Relaxed structures: NpNi2

The amount of Fe in NpNi2 was varied, by putting it in place of one Ni atom in cells of 24 and 6 atoms. In each cell the atoms and the lattice relaxed.

NpNi2 (Fd-3m), spin-polarized, relaxed in LDA (our DFT code):
{"group": "Fd-3m", "origin": 2, "cell": {"a": 6.847}, "sites": [["Ni", "16d", 0, 0, 0.5], ["Np", "8a", 0.125, 0.125, 0.125]]}

Fe substituting for Ni in NpNi2 (Fd-3m), 6.25% Fe, spin-polarized, relaxed in PBEsol (our DFT code) (doubtful):
{"group": "R-3m", "cell": {"a": 9.722, "c": 12.152}, "sites": [["Fe", "3a", 0, 0, 0], ["Ni", "9e", 0, 0.5, 0], ["Ni", "18g", 0, 0.2514, 0.5], ["Ni", "18h", 0.0825, 0.165, 0.1713], ["Np", "6c", 0, 0, 0.3762], ["Np", "18h", 0.0097, 0.5049, 0.6292]]}

Fe substituting for Ni in NpNi2 (Fd-3m), 6.25% Fe, spin-polarized, relaxed in LDA (our DFT code) (doubtful):
{"group": "R-3m", "cell": {"a": 9.563, "c": 12.067}, "sites": [["Fe", "3a", 0, 0, 0], ["Ni", "9e", 0, 0.5, 0], ["Ni", "18g", 0, 0.2525, 0.5], ["Ni", "18h", 0.0823, 0.1646, 0.1736], ["Np", "6c", 0, 0, 0.3775], ["Np", "18h", 0.0152, 0.5076, 0.6316]]}

Fe substituting for Ni in NpNi2 (Fd-3m), 25% Fe, spin-polarized, relaxed in PBEsol (our DFT code) (doubtful):
{"group": "R-3m", "cell": {"a": 4.781, "c": 12.439}, "sites": [["Fe", "3b", 0, 0, 0.5], ["Ni", "9e", 0, 0.5, 0], ["Np", "6c", 0, 0, 0.1321]]}

Fe substituting for Ni in NpNi2 (Fd-3m), 25% Fe, spin-polarized, relaxed in LDA (our DFT code) (doubtful):
{"group": "R-3m", "cell": {"a": 4.678, "c": 12.385}, "sites": [["Fe", "3b", 0, 0, 0.5], ["Ni", "9e", 0, 0.5, 0], ["Np", "6c", 0, 0, 0.1342]]}

Fe substituting for Ni in NpNi2 (Fd-3m), 25% Fe, spin-polarized, relaxed in r2SCAN (VASP) (doubtful):
{"group": "R-3m", "cell": {"a": 4.961, "c": 12.535}, "sites": [["Fe", "3b", 0, 0, 0.5], ["Ni", "9e", 0, 0.5, 0], ["Np", "6c", 0, 0, 0.1324]]}
